Relaxed structures: In3AlO6

One point defect at a time was put into In3AlO6: Al vacancy; Al-on-In antisite (site 1 of 3); H interstitial. The perfect cell has 40 atoms. Its lattice was held, and the atoms relaxed.

A neutral Al vacancy in In3AlO6 (R3), 40-atom cell, spin-polarized, relaxed in PBEsol (VASP):
{"group": "R3", "cell": {"a": 10.674, "c": 14.068}, "sites": [["Al", "9b", 0.0002, 0.4998, 0.1507], ["In", "3a", 0, 0, 0.3561], ["In", "3a", 0, 0, 0.6393], ["In", "3a", 0, 0, 0.8565], ["In", "9b", 0.0049, 0.5052, 0.6421], ["In", "9b", 0.0055, 0.5011, 0.3642], ["In", "9b", 0.0058, 0.5026, 0.8581], ["O", "9b", 0.0009, 0.3159, 0.4206], ["O", "9b", 0.003, 0.817, 0.4184], ["O", "9b", 0.0217, 0.8333, 0.081], ["O", "9b", 0.0275, 0.1902, 0.5757], ["O", "9b", 0.03, 0.6928, 0.574], ["O", "9b", 0.1535, 0.0055, 0.2548], ["O", "9b", 0.1631, 0.4711, 0.5768], ["O", "9b", 0.1671, 0.143, 0.7496]]}

A neutral Al-on-In antisite (site 1 of 3) in In3AlO6 (R3), 40-atom cell, relaxed in PBEsol (VASP):
{"group": "R3", "cell": {"a": 10.674, "c": 14.068}, "sites": [["Al", "3a", 0, 0, 0.1534], ["Al", "3a", 0, 0, 0.3544], ["Al", "9b", 0.0059, 0.5021, 0.1486], ["In", "3a", 0, 0, 0.6415], ["In", "3a", 0, 0, 0.8581], ["In", "9b", 0.1662, 0.334, 0.1922], ["In", "9b", 0.167, 0.8329, 0.6971], ["In", "9b", 0.1685, 0.83, 0.9768], ["O", "9b", 0.0019, 0.8346, 0.4143], ["O", "9b", 0.0194, 0.3506, 0.0862], ["O", "9b", 0.0201, 0.8527, 0.0867], ["O", "9b", 0.0293, 0.6904, 0.574], ["O", "9b", 0.0297, 0.1915, 0.5779], ["O", "9b", 0.1346, 0.0001, 0.2504], ["O", "9b", 0.1586, 0.4711, 0.5769], ["O", "9b", 0.1712, 0.1476, 0.7498]]}

A neutral H interstitial in In3AlO6 (R3), 40-atom cell, relaxed in PBEsol (VASP):
41
Lattice="5.3369 3.0813 -4.6893 5.3369 -3.0813 4.6893 0 -6.1625 -4.6893" pbc="T T T"
In 5.324 -3.086 -7.386
O 4.626 -4.65 -5.912
O 4.323 -1.757 -5.866
O 7.002 -2.889 -5.847
In 5.342 -0.016 -5.191
In 2.664 -4.639 -5.116
In 8.091 -4.541 -5.106
In 5.329 -3.082 -4.334
O 3.833 -0.041 -3.469
O 3.358 -5.962 -3.38
O 8.683 -5.965 -3.437
O 1.182 -4.576 -3.387
O 6.504 -4.594 -3.432
O 3.472 -3.382 -3.397
O 8.851 -3.406 -3.384
O 6.064 -1.319 -3.382
O 6.09 1.253 -3.443
In 8.037 -1.604 -2.755
In 2.643 -1.585 -2.672
In 5.314 -6.159 -2.617
Al 5.236 0.001 -2.227
Al 2.665 -4.639 -2.106
Al 7.999 -4.648 -2.101
O 4.715 -7.724 -1.154
O 7.016 -5.959 -1.154
O 2.009 -3.107 -1.167
O 7.326 -3.068 -1.204
O 4.327 -1.332 -1.183
O 9.629 -1.347 -1.189
O 1.647 -0.196 -1.181
O 4.308 -4.825 -1.127
O 6.813 -0.071 -1.054
In 5.319 -3.069 -0.45
H 6.257 0.033 -0.237
In 5.39 -6.151 0.386
In 8.051 -1.609 0.383
In 2.65 -1.538 0.359
O 6.126 -1.779 1.238
O 6.021 -4.373 1.289
O 3.809 -3.007 1.327
Al 5.33 -3.08 2.576
